Triclinic H3CdSI3 from first principles

The starting structure is a calculated one from the Alexandria database (agm001234352).

Method
Structure relaxed by rev-vdW-DF2 in the program VASP. Also run on that structure: the hybrid HSE06+D3(BJ) (VASP). Relaxed separately: the machine-learned potential PET-MAD-S 1.6+D3(BJ).

Computing times, on virtual CPUs of a shared Intel Xeon server
Method | k-points | One run
rev-vdW-DF2 (VASP) | 5×4×3 | 3.1 min on 1 CPU
r2SCAN+D3(BJ) (VASP) | 5×4×3 | 3.8 min on 1 CPU
B1WC (VASP) | 3×2×2 | 50 s on 4 CPUs
HSE06+D3(BJ) (VASP) | 3×2×2 | 69 s on 4 CPUs
PET-MAD-S 1.6+D3(BJ) | n/a | under 1 s on 1 CPU
One run is the wall time to compute the 8-atom cell from scratch, at fixed geometry with those k-points, plus any analysis of its bands, orbitals and charges, which differs between methods.

Spin-orbit coupling is left out of the properties listed below, though the crystal holds I. The formation energy's elemental references include the I2 molecule and the S8 molecule.

Structure
The crystal is triclinic (P1). Its primitive cell in POSCAR format:
H3CdSI3
1.0
4.6213 0.1085 0.1652
-0.2499 6.9633 0.7013
-0.3066 -1.9386 6.9121
H S Cd I
3 1 1 3
Direct
0.2327 0.6211 0.6291
0.37 0.412 0.4251
0.6523 0.5763 0.6189
0.4401 0.6076 0.4847
0.9744 0.9902 0.9838
0.9682 0.1528 0.3589
0.4701 0.0886 0.7862
0.9575 0.5803 0.9022

Properties
Property | rev-vdW-DF2 | HSE06+D3(BJ) | PET-MAD-S 1.6+D3(BJ)
Band gap (eV) | 2.02 | 3.11 | n/a
Formation energy (eV/atom) | −0.424 | n/a | −0.458
Volume per atom (Å³) | 28.66 | n/a | 28.06
Bulk modulus (GPa) | n/a | n/a | 11

In rev-vdW-DF2 the gap is nearly direct; the valence edge is mainly I p; the conduction edge is mainly Cd s and I p. Local-orbital LDA in the program SIESTA has no result, as its relaxation didn't settle in 14 steps.

Stability
At 0 K, PET-MAD-S 1.6+D3(BJ) finds a vibration that is very soft or unstable.